Relaxed structures: VNi2Ga

In VNi2Ga, every V atom was replaced by Ti or Ta. Each began in the structure of VNi2Ga, and the atoms and the lattice relaxed within its symmetry.

VNi2Ga (P4/mmm), relaxed in PBEsol (our DFT code):
{"group": "P4/mmm", "cell": {"a": 2.615, "c": 6.83}, "sites": [["Ga", "1d", 0.5, 0.5, 0.5], ["Ni", "2g", 0, 0, 0.2548], ["V", "1c", 0.5, 0.5, 0]]}

VNi2Ga (P4/mmm), relaxed in LDA (GPAW):
{"group": "P4/mmm", "cell": {"a": 2.596, "c": 6.746}, "sites": [["Ga", "1d", 0.5, 0.5, 0.5], ["Ni", "2g", 0, 0, 0.2541], ["V", "1c", 0.5, 0.5, 0]]}

VNi2Ga (P4/mmm), relaxed in r2SCAN+rVV10 (our DFT code):
{"group": "P4/mmm", "cell": {"a": 2.615, "c": 6.832}, "sites": [["Ga", "1d", 0.5, 0.5, 0.5], ["Ni", "2g", 0, 0, 0.2564], ["V", "1c", 0.5, 0.5, 0]]}

VNi2Ga (P4/mmm), relaxed in vdW-DF-C09 (SIESTA):
{"group": "P4/mmm", "cell": {"a": 2.629, "c": 6.788}, "sites": [["Ga", "1d", 0.5, 0.5, 0.5], ["Ni", "2g", 0, 0, 0.2537], ["V", "1c", 0.5, 0.5, 0]]}

TiNi2Ga (P4/mmm), relaxed in vdW-DF-C09 (SIESTA):
{"group": "P4/mmm", "cell": {"a": 3.011, "c": 5.572}, "sites": [["Ga", "1d", 0.5, 0.5, 0.5], ["Ni", "2g", 0, 0, 0.2412], ["Ti", "1c", 0.5, 0.5, 0]]}

TaNi2Ga (P4/mmm), relaxed in PBEsol (our DFT code):
{"group": "P4/mmm", "cell": {"a": 2.789, "c": 6.583}, "sites": [["Ga", "1d", 0.5, 0.5, 0.5], ["Ni", "2g", 0, 0, 0.2768], ["Ta", "1c", 0.5, 0.5, 0]]}

TaNi2Ga (P4/mmm), relaxed in LDA (GPAW):
{"group": "P4/mmm", "cell": {"a": 2.764, "c": 6.523}, "sites": [["Ga", "1d", 0.5, 0.5, 0.5], ["Ni", "2g", 0, 0, 0.2763], ["Ta", "1c", 0.5, 0.5, 0]]}

TaNi2Ga (P4/mmm), relaxed in r2SCAN+rVV10 (our DFT code):
{"group": "P4/mmm", "cell": {"a": 2.791, "c": 6.573}, "sites": [["Ga", "1d", 0.5, 0.5, 0.5], ["Ni", "2g", 0, 0, 0.2783], ["Ta", "1c", 0.5, 0.5, 0]]}

TaNi2Ga (P4/mmm), relaxed in vdW-DF-C09 (SIESTA):
{"group": "P4/mmm", "cell": {"a": 2.799, "c": 6.582}, "sites": [["Ga", "1d", 0.5, 0.5, 0.5], ["Ni", "2g", 0, 0, 0.2749], ["Ta", "1c", 0.5, 0.5, 0]]}

TaNi2Ga (P4/mmm), held on the lattice of VNi2Ga, relaxed in r2SCAN (our DFT code):
{"group": "P4/mmm", "cell": {"a": 2.623, "c": 6.849}, "sites": [["Ga", "1d", 0.5, 0.5, 0.5], ["Ni", "2g", 0, 0, 0.2754], ["Ta", "1c", 0.5, 0.5, 0]]}

TaNi2Ga (P4/mmm), held on the lattice of VNi2Ga, relaxed in PBEsol (our DFT code):
{"group": "P4/mmm", "cell": {"a": 2.615, "c": 6.83}, "sites": [["Ga", "1d", 0.5, 0.5, 0.5], ["Ni", "2g", 0, 0, 0.2744], ["Ta", "1c", 0.5, 0.5, 0]]}

TaNi2Ga (P4/mmm), held on the lattice of VNi2Ga, relaxed in LDA (GPAW):
{"group": "P4/mmm", "cell": {"a": 2.597, "c": 6.745}, "sites": [["Ga", "1d", 0.5, 0.5, 0.5], ["Ni", "2g", 0, 0, 0.2738], ["Ta", "1c", 0.5, 0.5, 0]]}

TaNi2Ga (P4/mmm), held on the lattice of VNi2Ga, relaxed in r2SCAN+rVV10 (our DFT code):
{"group": "P4/mmm", "cell": {"a": 2.615, "c": 6.831}, "sites": [["Ga", "1d", 0.5, 0.5, 0.5], ["Ni", "2g", 0, 0, 0.2755], ["Ta", "1c", 0.5, 0.5, 0]]}

TaNi2Ga (P4/mmm), held on the lattice of VNi2Ga, relaxed in vdW-DF-C09 (SIESTA):
{"group": "P4/mmm", "cell": {"a": 2.629, "c": 6.791}, "sites": [["Ga", "1d", 0.5, 0.5, 0.5], ["Ni", "2g", 0, 0, 0.2734], ["Ta", "1c", 0.5, 0.5, 0]]}
